Crystal record: V3HfCN3 (I4mm)

V3HfCN3 was modelled from Ti3HfCN3 (I4mm; itself made from TiN by substitution) by replacing Ti by V.

r2SCAN: meta-GGA DFT, gave the structure
HSE06: hybrid DFT, relaxed for itself
PBEsol: plane-wave DFT, relaxed for itself
MACE-MPA-0: machine-learned potential, relaxed for itself

Computing times, on virtual CPUs of a shared Intel Xeon server
Method | k-points | One run
r2SCAN | 13×13×13 | 3.3 min on 1 CPU
PBEsol | 13×13×13 | 2.4 min on 1 CPU
r2SCAN+D3(BJ) | 13×13×13 | 2.4 min on 1 CPU
HSE06 | 11×11×11 | 97 s on 12 CPUs
MACE-MPA-0 | n/a | under 1 s on 1 CPU
PBEsol+DMFT (w2dynamics) | 14×14×14 | not given
One run is the wall time to compute the 8-atom cell from scratch, at fixed geometry with those k-points, plus any analysis of its bands, orbitals and charges, which differs between methods. DMFT's k-points and times are for primitive cells, which can have fewer atoms, and one run covers its bands and all the iterations of its loop.

The formation energy's elemental references include diamond-cubic C. HSE06 tends to make a metal's bands too wide and its moments too large, so a GGA is often nearer to measurement. The density of states is a broadened average over interpolated bands, and can be 20% or more from the value at the Fermi level itself.

data_V3HfCN3
_symmetry_space_group_name_H-M 'I4mm'
_symmetry_Int_Tables_number 107
_cell_length_a 4.236
_cell_length_b 4.236
_cell_length_c 8.559
_cell_angle_alpha 90
_cell_angle_beta 90
_cell_angle_gamma 90
loop_
_atom_site_label
_atom_site_fract_x
_atom_site_fract_y
_atom_site_fract_z
C1 0 0 0.7571
N1 0 0 0.2443
N2 0 0.5 0.0019
V1 0 0 0.9863
V2 0 0.5 0.2538
Hf1 0 0 0.5008

At 0 K, PBEsol finds no imaginary vibration at the zone centre.

Property | r2SCAN | HSE06 | PBEsol | MACE-MPA-0
Formation energy (eV/atom) | −1.126 | −0.996 | −1.100 | −1.024
Volume per atom (Å³) | 9.60 | 9.43 | 9.40 | 9.68
Bulk modulus (GPa) | n/a | n/a | 304 | 253
Density of states at E_F (states/eV per atom) | 0.76 | 0.53 | 0.76 | n/a
Shear modulus (GPa) | n/a | n/a | 163 | 117
Debye temperature from elasticity (K) | n/a | n/a | 688 | 586
Highest phonon at Γ (cm⁻¹) | n/a | n/a | 716 | 654

It has no band gap in r2SCAN, and the states at the Fermi level are mainly V d. It has none in HSE06 either. Dynamical mean-field theory (PBEsol+DMFT in w2dynamics; U = 5.8 eV and J = 0.64 eV on V d; a static U of 6 eV on N p) describes the paramagnet at 600 K. Such results depend on U and J, and some true Mott insulators stay metals. The paramagnet is a Fermi liquid. It has a mass enhancement of 1.9 and no large unscreened d moment.